Orthorhombic K4NaMnO4 from first principles

The starting structure is that of Na5InO4 (Pmmn), with In replaced by Mn, and the Na on one of its sites replaced by K.

VASP relaxed the atoms and the lattice in PBE+U, with PBE PAW potentials (O, Na_pv, K_sv, Mn_pv), a 520 eV cutoff, Gaussian smearing of 0.05 eV, U = 3.9 eV on Mn d and 3×3×4 k-points along the computed cell's own vectors. r2SCAN was run once at that geometry, with no U, from the same starting spins. The spins are collinear and spin–orbit coupling is left out, so no moment has an orbital part. An atom's moment is the part within a sphere round it, so the atoms' moments needn't add up to the cell's. In a test, such moments on V to Ni lay typically 0.2 to 0.4 μB from measured ordered moments. In a test, a search of spin orders like the one below ended with antiparallel spins for three in four known antiferromagnets, and with parallel ones for seven in eight ferromagnets.

Computing times, on virtual CPUs of a shared Intel Xeon server
Method | k-points | Work | Runs | Total CPU time
PBE+U (VASP) | 3×3×4 | 1 cell of 20 atoms, relaxed | 3 | 56 min
r2SCAN (VASP) | 3×3×4 | 1 cell of 20 atoms, fixed geometry | 1 | 57 min
A total includes any relaxation, mostly from another method's geometry, and further runs for band edges, spin states, other properties or references, whose cells and meshes can differ.

A machine-learned potential finds that the relaxed structure, once disturbed, distorts and gains about 7 meV per atom or more. The PBE+U formation energy is against the pure elements, each relaxed by the same method but with no U on Mn. It includes the fitted corrections of Wang et al. (2021) that the Materials Project uses: −0.687 eV for each O and −1.668 eV for each Mn. In a test on known compounds, such values lay typically 0.05 eV per atom from measured enthalpies, and over 0.18 in one case of ten. It doesn't show whether the crystal is stable against other compounds.

The crystal is orthorhombic (Pmmn). Its 20-atom cell in POSCAR format:
K4NaMnO4
1.0
7.922 0 0
0 8.2457 0
0 0 5.9863
O Na K Mn
8 2 8 2
Direct
0 0.2152 0.0525
0 0.7848 0.0525
0.7736 0 0.3275
0.2264 0 0.3275
0.2736 0.5 0.6725
0.7264 0.5 0.6725
0.5 0.2848 0.9475
0.5 0.7152 0.9475
0 0.5 0.8474
0.5 0 0.1526
0.7351 0.6883 0.2589
0.2351 0.8117 0.7411
0.2649 0.6883 0.2589
0.7351 0.3117 0.2589
0.7649 0.8117 0.7411
0.2351 0.1883 0.7411
0.7649 0.1883 0.7411
0.2649 0.3117 0.2589
0 0 0.1958
0.5 0.5 0.8042

Spin moments in μB, in the same order of atoms:
PBE+U: 0.00 0.00 −0.01 −0.01 −0.01 −0.01 0.00 0.00 0.01 0.01 0.00 0.00 0.00 0.00 0.00 0.00 0.00 0.00 3.80 3.80
r2SCAN: 0.03 0.03 0.03 0.03 0.03 0.03 0.03 0.03 0.01 0.01 0.00 0.00 0.00 0.00 0.00 0.00 0.00 0.00 3.60 3.60

Net spin moment of the 20-atom cell: PBE+U gives 8.00 μB, r2SCAN gives 8.00 μB
Formation energy: PBE+U gives −1.556 eV/atom
Volume: PBE+U gives 19.55 Å³ per atom

In PBE+U the state given has parallel spins, and a gap at the computed k-points. Its spins started with sizes of 5 μB on Mn. The crystal was first relaxed from a start with parallel spins, and one other pattern of signs was then tried at that geometry. The first state is the one given. The other had antiparallel spins that cancel, and lay 3 meV per atom of Mn above it. So small a difference leaves the true order open. The relaxation kept the symmetry of the atoms and their starting spins. Any distortions of under 0.02 Å were then averaged out.